Relaxed structures: Ba6SSe5

In Ba6SSe5, one Se atom in 20 (site 2 of 3) was replaced by Cl or Sb. All runs used one cell of 48 atoms, in which the atoms and the lattice relaxed.

Ba6SSe5 (C2/m), relaxed in r2SCAN:
{"group": "C2/m", "cell": {"a": 8.096, "b": 14.023, "c": 8.095, "beta": 109.48}, "sites": [["Ba", "4i", 0.2457, 0.5, 0.2534], ["Ba", "8j", 0.2466, 0.336, 0.7476], ["S", "2d", 0, 0.5, 0.5], ["Se", "2a", 0, 0, 0], ["Se", "4g", 0, 0.3324, 0], ["Se", "4h", 0, 0.1666, 0.5]]}

Ba6SSe5 (C2/m), relaxed in PBEsol:
{"group": "C2/m", "cell": {"a": 7.977, "b": 13.816, "c": 7.976, "beta": 109.48}, "sites": [["Ba", "4i", 0.2455, 0.5, 0.2534], ["Ba", "8j", 0.2464, 0.336, 0.7474], ["S", "2d", 0, 0.5, 0.5], ["Se", "2a", 0, 0, 0], ["Se", "4g", 0, 0.3322, 0], ["Se", "4h", 0, 0.1665, 0.5]]}

Ba6SSe5 (C2/m), relaxed in HSE06:
{"group": "C2/m", "cell": {"a": 8.081, "b": 13.995, "c": 8.08, "beta": 109.48}, "sites": [["Ba", "4i", 0.2455, 0.5, 0.2536], ["Ba", "8j", 0.2465, 0.336, 0.7476], ["S", "2d", 0, 0.5, 0.5], ["Se", "2a", 0, 0, 0], ["Se", "4g", 0, 0.3325, 0], ["Se", "4h", 0, 0.1666, 0.5]]}

Ba6SSe5 (C2/m), relaxed in HISS:
{"group": "C2/m", "cell": {"a": 8.068, "b": 13.972, "c": 8.067, "beta": 109.48}, "sites": [["Ba", "4i", 0.2455, 0.5, 0.2536], ["Ba", "8j", 0.2465, 0.336, 0.7476], ["S", "2d", 0, 0.5, 0.5], ["Se", "2a", 0, 0, 0], ["Se", "4g", 0, 0.3324, 0], ["Se", "4h", 0, 0.1666, 0.5]]}

Cl substituting for Se (site 2 of 3) in Ba6SSe5 (C2/m), 1 in 20, relaxed in r2SCAN:
48
Lattice="-6.7304 -6.9995 7.6244 6.7304 -6.9995 -7.6244 9.4229 6.9995 7.6215" pbc="T T T"
Se 5.374 -4.652 -3.785
Ba 2.634 -4.767 -1.979
Ba 6.759 -2.294 -1.964
Ba 2.675 -9.299 -1.919
Ba 6.777 -6.998 -1.926
Se 0.003 -9.346 -0.002
Se 4.038 -6.969 -0.001
Se 0.031 -4.633 0
Se 8.046 -4.633 -0.001
Cl 4.038 -2.339 -0.001
Se 12.115 -2.346 -0.002
Se 0.035 -0.015 -0.003
Se 8.042 -0.015 0.002
Ba 1.363 -11.7 1.921
Ba 5.402 -9.299 1.918
Ba 1.3 -6.998 1.925
Ba 9.447 -2.296 1.926
Ba 13.42 0.001 1.92
Ba 5.443 -4.767 1.978
Ba 1.318 -2.294 1.963
Ba 5.364 0.049 1.975
Se 2.686 -9.33 3.815
S -1.355 -7.016 3.842
S 6.726 -6.996 3.807
Se 2.703 -4.652 3.783
Se 10.774 -4.669 3.81
Se -1.34 -2.33 3.808
Se 6.714 -2.333 3.785
S 2.701 -0.016 3.781
S 10.774 0.003 3.813
Se 6.726 2.33 3.81
Ba -4.018 -6.95 5.648
Ba 4.08 -6.998 5.7
Ba -0.017 -4.701 5.701
Ba 8.057 -4.698 5.703
Ba 4.018 -2.297 5.703
Ba 8.116 -0.005 5.694
Ba 4.015 2.298 5.707
Ba 8.053 4.703 5.694
Se -2.692 -4.685 7.624
Se 5.385 -4.656 7.622
Se 1.343 -2.347 7.625
Se 5.385 0.004 7.622
Ba 2.712 -4.698 9.542
Ba 6.751 -2.297 9.542
Ba 6.755 2.298 9.538
Ba 2.653 -0.005 9.55
Se 4.055 -2.333 11.459

Cl substituting for Se (site 2 of 3) in Ba6SSe5 (C2/m), 1 in 20, relaxed in PBEsol:
48
Lattice="-6.6296 -6.8947 7.5111 6.6296 -6.8947 -7.5111 9.2813 6.8947 7.5078" pbc="T T T"
Se 5.294 -4.584 -3.729
Ba 2.636 -9.159 -1.893
Ba 6.677 -6.894 -1.898
Ba 2.597 -4.691 -1.947
Ba 6.651 -2.258 -1.932
Se 0.004 -9.21 -0.003
Se 3.978 -6.866 -0.001
Se 0.029 -4.561 -0.002
Se 7.927 -4.561 0
Cl 3.978 -2.307 -0.001
Se 11.933 -2.315 -0.002
Se 0.033 -0.015 -0.005
Se 7.923 -0.015 0.003
Ba 1.342 -11.526 1.894
Ba 5.319 -9.159 1.891
Ba 1.278 -6.894 1.897
Ba 5.359 -4.691 1.946
Ba 1.305 -2.258 1.93
Ba 9.307 -2.261 1.899
Ba 5.279 0.043 1.941
Ba 13.218 0.001 1.891
S 6.622 -6.889 3.748
Se 2.662 -4.584 3.728
Se -1.316 -2.294 3.749
Se 6.615 -2.298 3.73
S 2.661 -0.016 3.724
Se 2.642 -9.189 3.76
S -1.335 -6.911 3.785
Se 10.614 -4.602 3.755
S 10.615 0.005 3.758
Se 6.622 2.293 3.751
Ba -3.954 -6.851 5.568
Ba 4.019 -6.893 5.615
Ba -0.017 -4.631 5.615
Ba 7.936 -4.629 5.616
Ba 3.957 -2.262 5.617
Ba 7.996 -0.005 5.609
Ba 3.953 2.262 5.62
Ba 7.93 4.634 5.607
Se -2.652 -4.61 7.51
Se 5.304 -4.583 7.509
Se 1.322 -2.315 7.512
Se 5.304 0.004 7.509
Ba 2.672 -4.629 9.401
Ba 6.65 -2.262 9.4
Ba 2.611 -0.005 9.408
Ba 6.654 2.262 9.397
Se 3.993 -2.298 11.287

Cl substituting for Se (site 2 of 3) in Ba6SSe5 (C2/m), 1 in 20, relaxed in HSE06:
48
Lattice="-6.7178 -6.9848 7.6083 6.7178 -6.9848 -7.6083 9.4047 6.9848 7.605" pbc="T T T"
Se 5.361 -4.642 -3.779
Ba 2.617 -4.768 -1.984
Ba 6.755 -2.289 -1.964
Ba 2.662 -9.278 -1.916
Ba 6.769 -6.982 -1.923
Se 0.004 -9.326 0
Se 4.031 -6.953 -0.001
Se 0.032 -4.625 0
Se 8.03 -4.625 -0.002
Cl 4.031 -2.324 -0.001
Se 12.092 -2.34 -0.002
Se 0.036 -0.014 -0.003
Se 8.026 -0.014 0.001
Ba 1.356 -11.677 1.916
Ba 5.399 -9.278 1.915
Ba 1.292 -6.982 1.922
Ba 9.421 -2.292 1.918
Ba 13.396 0.001 1.916
Ba 5.444 -4.768 1.983
Ba 1.306 -2.289 1.962
Ba 5.361 0.056 1.978
Se 2.686 -9.311 3.808
S -1.356 -7.001 3.831
S 6.712 -6.984 3.798
Se 10.754 -4.657 3.801
Se 2.701 -4.642 3.778
Se -1.343 -2.326 3.799
Se 6.698 -2.329 3.774
S 2.699 -0.016 3.776
S 10.754 0.001 3.806
Se 6.712 2.328 3.802
Ba -4.018 -6.929 5.629
Ba 4.07 -6.984 5.688
Ba -0.013 -4.692 5.691
Ba 8.047 -4.687 5.693
Ba 4.005 -2.291 5.689
Ba 8.106 -0.006 5.681
Ba 4.002 2.291 5.695
Ba 8.045 4.693 5.685
Se -2.687 -4.678 7.607
Se 5.374 -4.648 7.606
Se 1.34 -2.341 7.607
Se 5.374 0.004 7.606
Ba 2.701 -4.687 9.519
Ba 6.743 -2.291 9.523
Ba 2.642 -0.006 9.53
Ba 6.746 2.291 9.517
Se 4.05 -2.329 11.437

Sb substituting for Se (site 2 of 3) in Ba6SSe5 (C2/m), 1 in 20, spin-polarized, relaxed in r2SCAN:
48
Lattice="-6.7543 -7.0451 7.6833 6.7543 -7.0451 -7.6833 9.4298 7.0451 7.6569" pbc="T T T"
Se 5.413 -4.721 -3.888
Ba 6.79 -2.306 -2.056
Ba 2.661 -4.831 -2.026
Ba 2.664 -9.361 -1.937
Ba 6.775 -7.027 -1.937
Se -0.002 -9.404 0.004
Se 4.046 -7.077 -0.007
Se 0.023 -4.674 -0.002
Se 8.07 -4.674 -0.011
Sb 4.046 -2.379 -0.007
Se 12.138 -2.361 -0.02
Se 0.022 -0.007 0.001
Se 8.07 -0.007 -0.014
Ba 1.379 -11.791 1.921
Ba 5.428 -9.361 1.924
Ba 1.317 -7.027 1.924
Ba 9.427 -2.31 1.904
Ba 13.439 -0.008 1.904
Ba 5.431 -4.831 2.013
Ba 1.302 -2.306 2.043
Ba 5.358 0.09 2.014
Se 2.724 -9.392 3.807
S -1.34 -7.019 3.791
Se 10.763 -4.67 3.784
Se 6.736 -2.347 3.837
S 10.764 -0.025 3.786
S 6.758 -7.071 3.858
Se 2.679 -4.721 3.875
Se -1.387 -2.347 3.863
S 2.678 0.026 3.879
Se 6.759 2.375 3.86
Ba 4.083 -7.054 5.74
Ba -4.021 -6.955 5.656
Ba -0.042 -4.746 5.749
Ba 8.065 -4.729 5.736
Ba 4.014 -2.312 5.726
Ba 8.125 -0.005 5.725
Ba 4.014 2.319 5.75
Ba 8.094 4.735 5.74
Se -2.708 -4.654 7.677
Se 5.384 -4.687 7.663
Se 1.34 -2.359 7.667
Se 5.384 0.001 7.663
Ba 2.702 -4.729 9.591
Ba 6.753 -2.312 9.601
Ba 2.642 -0.005 9.602
Ba 6.753 2.319 9.577
Se 4.031 -2.347 11.49

Sb substituting for Se (site 2 of 3) in Ba6SSe5 (C2/m), 1 in 20, spin-polarized, relaxed in PBEsol:
48
Lattice="-6.6507 -6.9398 7.5678 6.6507 -6.9398 -7.5678 9.2866 6.9398 7.5431" pbc="T T T"
Se 5.329 -4.649 -3.827
Ba 2.617 -4.759 -1.997
Ba 6.685 -2.269 -2.022
Ba 2.622 -9.22 -1.908
Ba 6.672 -6.922 -1.909
Se -0.002 -9.267 0.006
Se 3.984 -6.97 -0.006
Se 0.025 -4.599 -0.001
Se 7.944 -4.599 -0.011
Sb 3.984 -2.35 -0.006
Se 11.953 -2.329 -0.019
Se 0.024 -0.007 0.001
Se 7.945 -0.007 -0.014
Ba 1.36 -11.617 1.896
Ba 5.347 -9.22 1.896
Ba 1.297 -6.922 1.896
Ba 9.284 -2.274 1.875
Ba 13.232 -0.007 1.877
Ba 5.352 -4.759 1.984
Ba 1.284 -2.269 2.009
Ba 5.277 0.086 1.983
S -1.32 -6.915 3.736
Se 10.599 -4.6 3.725
S 10.599 -0.028 3.727
Se 2.683 -9.251 3.751
S 6.656 -6.967 3.803
Se 2.64 -4.649 3.815
Se -1.365 -2.311 3.805
Se 6.636 -2.312 3.779
S 2.638 0.025 3.819
Se 6.656 2.34 3.805
Ba -3.959 -6.853 5.573
Ba 7.943 -4.659 5.65
Ba 3.953 -2.275 5.637
Ba 8.004 -0.006 5.64
Ba 4.024 -6.947 5.654
Ba -0.042 -4.677 5.66
Ba 3.953 2.283 5.662
Ba 7.972 4.666 5.656
Se 5.302 -4.612 7.549
Se 1.32 -2.327 7.55
Se 5.302 0 7.549
Se -2.666 -4.582 7.562
Ba 2.662 -4.659 9.449
Ba 6.651 2.283 9.436
Ba 6.652 -2.275 9.461
Ba 2.601 -0.006 9.458
Se 3.969 -2.312 11.32

Sb substituting for Se (site 2 of 3) in Ba6SSe5 (C2/m), 1 in 20, spin-polarized, relaxed in HSE06:
48
Lattice="-6.7431 -7.0316 7.6696 6.7431 -7.0316 -7.6696 9.411 7.0316 7.6404" pbc="T T T"
Se 5.404 -4.711 -3.882
Ba 6.78 -2.3 -2.058
Ba 2.657 -4.826 -2.023
Ba 2.659 -9.342 -1.933
Ba 6.764 -7.013 -1.934
Se -0.003 -9.385 0.003
Se 4.039 -7.064 -0.007
Se 0.022 -4.665 -0.003
Se 8.055 -4.665 -0.012
Sb 4.039 -2.376 -0.007
Se 12.116 -2.356 -0.022
Se 0.022 -0.008 0
Se 8.055 -0.008 -0.015
Ba 1.376 -11.77 1.916
Ba 5.418 -9.342 1.919
Ba 1.313 -7.013 1.92
Ba 9.409 -2.304 1.899
Ba 13.413 -0.009 1.898
Ba 5.42 -4.826 2.008
Ba 1.297 -2.3 2.043
Ba 5.344 0.092 2.011
Se 2.72 -9.374 3.798
S 6.744 -7.056 3.848
S -1.338 -7.005 3.783
Se 10.743 -4.662 3.776
Se 6.72 -2.343 3.826
S 10.744 -0.024 3.778
Se 2.673 -4.711 3.868
Se -1.386 -2.343 3.857
S 2.672 0.026 3.872
Se 6.745 2.37 3.85
Ba -4.01 -6.94 5.644
Ba 4.075 -7.04 5.728
Ba -0.042 -4.739 5.739
Ba 8.049 -4.721 5.723
Ba 4.006 -2.306 5.715
Ba 8.11 -0.005 5.71
Ba 4.004 2.314 5.739
Ba 8.079 4.727 5.727
Se 5.372 -4.678 7.648
Se 5.372 0.001 7.648
Se -2.705 -4.646 7.662
Se 1.337 -2.354 7.652
Ba 2.696 -4.721 9.573
Ba 6.739 -2.306 9.58
Ba 2.635 -0.005 9.585
Ba 6.741 2.314 9.557
Se 4.025 -2.343 11.47

Sb substituting for Se (site 2 of 3) in Ba6SSe5 (C2/m), 1 in 20, spin-polarized, relaxed in HISS:
48
Lattice="-6.7323 -7.0199 7.657 6.7323 -7.0199 -7.657 9.3962 7.0199 7.6281" pbc="T T T"
Se 5.395 -4.703 -3.875
Ba 6.77 -2.296 -2.055
Ba 2.652 -4.818 -2.021
Ba 2.654 -9.327 -1.931
Ba 6.754 -7.001 -1.931
Se -0.002 -9.37 0.003
Se 4.032 -7.051 -0.007
Se 0.022 -4.657 -0.002
Se 8.042 -4.657 -0.012
Sb 4.032 -2.372 -0.007
Se 12.096 -2.352 -0.022
Se 0.022 -0.007 0.001
Se 8.042 -0.007 -0.016
Ba 1.375 -11.75 1.914
Ba 5.41 -9.327 1.917
Ba 1.311 -7.001 1.917
Ba 9.394 -2.3 1.896
Ba 13.391 -0.009 1.895
Ba 5.412 -4.818 2.006
Ba 1.295 -2.296 2.041
Ba 5.336 0.092 2.009
Se 2.717 -9.359 3.791
S -1.336 -6.994 3.778
S 6.734 -7.045 3.842
Se 10.725 -4.653 3.769
Se 6.709 -2.339 3.82
S 10.726 -0.025 3.772
Se 6.735 2.367 3.845
Se 2.669 -4.703 3.861
Se -1.385 -2.339 3.851
S 2.668 0.026 3.865
Ba -4.004 -6.928 5.634
Ba 4.069 -7.029 5.718
Ba -0.043 -4.73 5.729
Ba 8.036 -4.713 5.714
Ba 4 -2.302 5.706
Ba 8.098 -0.005 5.701
Ba 3.998 2.311 5.729
Ba 8.066 4.72 5.718
Se 5.364 -4.67 7.635
Se -2.7 -4.638 7.65
Se 1.334 -2.351 7.639
Se 5.364 0.001 7.635
Ba 6.73 2.311 9.541
Ba 2.692 -4.713 9.557
Ba 6.729 -2.302 9.565
Ba 2.63 -0.005 9.569
Se 4.019 -2.339 11.451
